Relaxed structures: InGa3Al2Sb6

In InGa3Al2Sb6, every Sb atom was replaced by N, P or As. Each began in the structure of InGa3Al2Sb6, and the atoms and the lattice relaxed within its symmetry.

InGa3Al2Sb6 (Cm), relaxed in HSE06:
{"group": "Cm", "cell": {"a": 22.855, "b": 4.395, "c": 7.613, "beta": 109.41}, "sites": [["Al", "2a", 0.0001, 0.5, 0.5], ["Al", "2a", 0.332, 0.5, 0.1664], ["Ga", "2a", 0.168, 0.5, 0.3374], ["Ga", "2a", 0.1682, 0, 0.8324], ["Ga", "2a", 0.3316, 0, 0.6627], ["In", "2a", 0.0005, 0, 0.0013], ["Sb", "2a", 0.1251, 0.5, 0.626], ["Sb", "2a", 0.1306, 0, 0.1303], ["Sb", "2a", 0.291, 0.5, 0.4589], ["Sb", "2a", 0.2922, 0, 0.9568], ["Sb", "2a", 0.4544, 0, 0.7762], ["Sb", "2a", 0.4563, 0.5, 0.3016]]}

InGa3Al2Sb6 (Cm), relaxed in r2SCAN+SOC:
{"group": "Cm", "cell": {"a": 22.856, "b": 4.399, "c": 7.61, "beta": 109.44}, "sites": [["Al", "2a", 0.0001, 0.5, 0.5], ["Al", "2a", 0.332, 0.5, 0.1661], ["Ga", "2a", 0.1681, 0.5, 0.3377], ["Ga", "2a", 0.1682, 0, 0.8324], ["Ga", "2a", 0.3314, 0, 0.6625], ["In", "2a", 0.0006, 0, 0.0013], ["Sb", "2a", 0.1252, 0.5, 0.6263], ["Sb", "2a", 0.1309, 0, 0.1306], ["Sb", "2a", 0.2909, 0.5, 0.4591], ["Sb", "2a", 0.2922, 0, 0.9564], ["Sb", "2a", 0.4542, 0, 0.7759], ["Sb", "2a", 0.4563, 0.5, 0.3018]]}

InGa3Al2Sb6 (Cm), relaxed in HISS+SOC:
{"group": "Cm", "cell": {"a": 22.722, "b": 4.368, "c": 7.568, "beta": 109.39}, "sites": [["Al", "2a", 0.0002, 0.5, 0.5001], ["Al", "2a", 0.332, 0.5, 0.1662], ["Ga", "2a", 0.168, 0.5, 0.3374], ["Ga", "2a", 0.1682, 0, 0.8325], ["Ga", "2a", 0.3315, 0, 0.6628], ["In", "2a", 0.0006, 0, 0.0012], ["Sb", "2a", 0.1254, 0.5, 0.6264], ["Sb", "2a", 0.1306, 0, 0.1303], ["Sb", "2a", 0.2909, 0.5, 0.4594], ["Sb", "2a", 0.292, 0, 0.9561], ["Sb", "2a", 0.4543, 0, 0.7765], ["Sb", "2a", 0.4564, 0.5, 0.3011]]}

InGa3Al2N6 (Cm), relaxed in HSE06:
{"group": "Cm", "cell": {"a": 16.679, "b": 3.202, "c": 5.565, "beta": 109.48}, "sites": [["Al", "2a", 0.333, 0.5, 0.4949], ["Al", "2a", 0.4978, 0, 0.4976], ["Ga", "2a", 0.1685, 0, 0.5054], ["Ga", "2a", 0.1696, 0.5, 0.0004], ["Ga", "2a", 0.3315, 0, 0.0018], ["In", "2a", 0.0001, 0, 0.9972], ["N", "2a", 0.1215, 0.5, 0.6227], ["N", "2a", 0.1341, 0, 0.1351], ["N", "2a", 0.2919, 0.5, 0.1303], ["N", "2a", 0.2949, 0, 0.623], ["N", "2a", 0.4529, 0, 0.1468], ["N", "2a", 0.4542, 0.5, 0.5948]]}

InGa3Al2N6 (Cm), relaxed in PBEsol:
{"group": "Cm", "cell": {"a": 16.696, "b": 3.205, "c": 5.568, "beta": 109.46}, "sites": [["Al", "2a", 0.3328, 0.5, 0.4952], ["Al", "2a", 0.498, 0, 0.4985], ["Ga", "2a", 0.1686, 0, 0.5058], ["Ga", "2a", 0.1696, 0.5, 0], ["Ga", "2a", 0.3313, 0, 0.0011], ["In", "2a", 0.0002, 0, 0.9972], ["N", "2a", 0.1216, 0.5, 0.6227], ["N", "2a", 0.1345, 0, 0.1354], ["N", "2a", 0.2919, 0.5, 0.13], ["N", "2a", 0.2947, 0, 0.623], ["N", "2a", 0.4527, 0, 0.1469], ["N", "2a", 0.4541, 0.5, 0.5943]]}

InGa3Al2N6 (Cm), relaxed in r2SCAN:
{"group": "Cm", "cell": {"a": 16.695, "b": 3.203, "c": 5.571, "beta": 109.48}, "sites": [["Al", "2a", 0.3329, 0.5, 0.4949], ["Al", "2a", 0.4977, 0, 0.4978], ["Ga", "2a", 0.1686, 0, 0.5057], ["Ga", "2a", 0.1697, 0.5, 0.0002], ["Ga", "2a", 0.3314, 0, 0.0013], ["In", "2a", 0.0002, 0, 0.9972], ["N", "2a", 0.1213, 0.5, 0.6226], ["N", "2a", 0.1346, 0, 0.1357], ["N", "2a", 0.292, 0.5, 0.1303], ["N", "2a", 0.2949, 0, 0.6228], ["N", "2a", 0.4527, 0, 0.1475], ["N", "2a", 0.454, 0.5, 0.594]]}

InGa3Al2N6 (Cm), relaxed in HISS+SOC:
{"group": "Cm", "cell": {"a": 16.579, "b": 3.182, "c": 5.53, "beta": 109.48}, "sites": [["Al", "2a", 0.3329, 0.5, 0.1709], ["Al", "2a", 0.4977, 0, 0.4983], ["Ga", "2a", 0.1685, 0, 0.8318], ["Ga", "2a", 0.1696, 0.5, 0.3387], ["Ga", "2a", 0.3315, 0, 0.6611], ["In", "2a", 0.0001, 0, 0.0028], ["N", "2a", 0.1218, 0.5, 0.6206], ["N", "2a", 0.134, 0, 0.1331], ["N", "2a", 0.2919, 0.5, 0.4541], ["N", "2a", 0.2946, 0, 0.9657], ["N", "2a", 0.453, 0, 0.7601], ["N", "2a", 0.4544, 0.5, 0.3128]]}

InGa3Al2P6 (Cm), relaxed in HSE06:
{"group": "Cm", "cell": {"a": 20.373, "b": 3.915, "c": 6.785, "beta": 109.39}, "sites": [["Al", "2a", 0.332, 0.5, 0.1668], ["Al", "2a", 0.4998, 0, 0.4997], ["Ga", "2a", 0.1683, 0, 0.8324], ["Ga", "2a", 0.1685, 0.5, 0.338], ["Ga", "2a", 0.3314, 0, 0.6622], ["In", "2a", 0.0005, 0, 0.0016], ["P", "2a", 0.1247, 0.5, 0.6253], ["P", "2a", 0.1317, 0, 0.1316], ["P", "2a", 0.2911, 0.5, 0.4582], ["P", "2a", 0.2925, 0, 0.9578], ["P", "2a", 0.4536, 0, 0.7718], ["P", "2a", 0.4558, 0.5, 0.3046]]}

InGa3Al2P6 (Cm), relaxed in PBEsol:
{"group": "Cm", "cell": {"a": 20.308, "b": 3.905, "c": 6.756, "beta": 109.4}, "sites": [["Al", "2a", 0.0001, 0.5, 0.4998], ["Al", "2a", 0.3319, 0.5, 0.1663], ["Ga", "2a", 0.1684, 0, 0.8324], ["Ga", "2a", 0.1685, 0.5, 0.3383], ["Ga", "2a", 0.3312, 0, 0.6619], ["In", "2a", 0.0007, 0, 0.0016], ["P", "2a", 0.125, 0.5, 0.6259], ["P", "2a", 0.1319, 0, 0.1319], ["P", "2a", 0.291, 0.5, 0.4587], ["P", "2a", 0.2923, 0, 0.9569], ["P", "2a", 0.4533, 0, 0.7715], ["P", "2a", 0.4558, 0.5, 0.3047]]}

InGa3Al2P6 (Cm), relaxed in r2SCAN:
{"group": "Cm", "cell": {"a": 20.358, "b": 3.913, "c": 6.777, "beta": 109.4}, "sites": [["Al", "2a", 0.332, 0.5, 0.1665], ["Al", "2a", 0.4999, 0, 0.4997], ["Ga", "2a", 0.1684, 0, 0.8324], ["Ga", "2a", 0.1686, 0.5, 0.3383], ["Ga", "2a", 0.3312, 0, 0.6621], ["In", "2a", 0.0006, 0, 0.0016], ["P", "2a", 0.1248, 0.5, 0.6255], ["P", "2a", 0.132, 0, 0.1319], ["P", "2a", 0.291, 0.5, 0.4585], ["P", "2a", 0.2924, 0, 0.9573], ["P", "2a", 0.4533, 0, 0.7712], ["P", "2a", 0.4557, 0.5, 0.3049]]}

InGa3Al2P6 (Cm), relaxed in r2SCAN+SOC:
{"group": "Cm", "cell": {"a": 20.356, "b": 3.913, "c": 6.776, "beta": 109.4}, "sites": [["Al", "2a", 0.332, 0.5, 0.1665], ["Al", "2a", 0.4999, 0, 0.4997], ["Ga", "2a", 0.1684, 0, 0.8324], ["Ga", "2a", 0.1686, 0.5, 0.3383], ["Ga", "2a", 0.3312, 0, 0.6621], ["In", "2a", 0.0006, 0, 0.0016], ["P", "2a", 0.1248, 0.5, 0.6256], ["P", "2a", 0.132, 0, 0.1319], ["P", "2a", 0.291, 0.5, 0.4585], ["P", "2a", 0.2924, 0, 0.9573], ["P", "2a", 0.4533, 0, 0.7713], ["P", "2a", 0.4558, 0.5, 0.3048]]}

InGa3Al2P6 (Cm), relaxed in HISS+SOC:
{"group": "Cm", "cell": {"a": 20.263, "b": 3.893, "c": 6.747, "beta": 109.38}, "sites": [["Al", "2a", 0.0001, 0.5, 0.5], ["Al", "2a", 0.168, 0, 0.8335], ["Ga", "2a", 0.1687, 0.5, 0.3378], ["Ga", "2a", 0.3315, 0, 0.662], ["Ga", "2a", 0.3317, 0.5, 0.1675], ["In", "2a", 0.4994, 0.5, 0.9985], ["P", "2a", 0.0441, 0, 0.6959], ["P", "2a", 0.0465, 0.5, 0.2276], ["P", "2a", 0.2077, 0.5, 0.043], ["P", "2a", 0.209, 0, 0.5413], ["P", "2a", 0.3684, 0.5, 0.8685], ["P", "2a", 0.375, 0, 0.3743]]}

InGa3Al2As6 (Cm), relaxed in HSE06:
{"group": "Cm", "cell": {"a": 21.15, "b": 4.066, "c": 7.045, "beta": 109.4}, "sites": [["Al", "2a", 0.3321, 0.5, 0.1666], ["Al", "2a", 0.4998, 0, 0.4995], ["As", "2a", 0.1246, 0.5, 0.6253], ["As", "2a", 0.1313, 0, 0.1312], ["As", "2a", 0.2912, 0.5, 0.4581], ["As", "2a", 0.2926, 0, 0.958], ["As", "2a", 0.454, 0, 0.7729], ["As", "2a", 0.4559, 0.5, 0.3041], ["Ga", "2a", 0.1682, 0, 0.8323], ["Ga", "2a", 0.1684, 0.5, 0.3379], ["Ga", "2a", 0.3315, 0, 0.6625], ["In", "2a", 0.0004, 0, 0.0016]]}

InGa3Al2As6 (Cm), relaxed in PBEsol:
{"group": "Cm", "cell": {"a": 21.085, "b": 4.058, "c": 7.017, "beta": 109.43}, "sites": [["Al", "2a", 0, 0.5, 0.5006], ["Al", "2a", 0.168, 0, 0.8338], ["As", "2a", 0.0441, 0, 0.6957], ["As", "2a", 0.0462, 0.5, 0.2273], ["As", "2a", 0.2076, 0.5, 0.0426], ["As", "2a", 0.2089, 0, 0.5415], ["As", "2a", 0.3685, 0.5, 0.8685], ["As", "2a", 0.3751, 0, 0.3742], ["Ga", "2a", 0.1687, 0.5, 0.3378], ["Ga", "2a", 0.3317, 0, 0.6619], ["Ga", "2a", 0.3317, 0.5, 0.1677], ["In", "2a", 0.4995, 0.5, 0.9983]]}

InGa3Al2As6 (Cm), relaxed in r2SCAN:
{"group": "Cm", "cell": {"a": 21.117, "b": 4.062, "c": 7.031, "beta": 109.42}, "sites": [["Al", "2a", 0.3321, 0.5, 0.1663], ["Al", "2a", 0.4998, 0, 0.4994], ["As", "2a", 0.1247, 0.5, 0.6254], ["As", "2a", 0.1316, 0, 0.1315], ["As", "2a", 0.2911, 0.5, 0.4583], ["As", "2a", 0.2925, 0, 0.9577], ["As", "2a", 0.4537, 0, 0.7724], ["As", "2a", 0.4558, 0.5, 0.3044], ["Ga", "2a", 0.1683, 0, 0.8323], ["Ga", "2a", 0.1685, 0.5, 0.3382], ["Ga", "2a", 0.3314, 0, 0.6624], ["In", "2a", 0.0005, 0, 0.0017]]}

InGa3Al2As6 (Cm), relaxed in HISS+SOC:
{"group": "Cm", "cell": {"a": 21.019, "b": 4.04, "c": 7.0, "beta": 109.39}, "sites": [["Al", "2a", 0.0001, 0.5, 0.5003], ["Al", "2a", 0.1679, 0, 0.8337], ["As", "2a", 0.044, 0, 0.6963], ["As", "2a", 0.0461, 0.5, 0.2266], ["As", "2a", 0.2077, 0.5, 0.0428], ["As", "2a", 0.2089, 0, 0.5414], ["As", "2a", 0.3687, 0.5, 0.8688], ["As", "2a", 0.3751, 0, 0.3744], ["Ga", "2a", 0.1686, 0.5, 0.3375], ["Ga", "2a", 0.3316, 0, 0.6621], ["Ga", "2a", 0.3317, 0.5, 0.1676], ["In", "2a", 0.4995, 0.5, 0.9985]]}
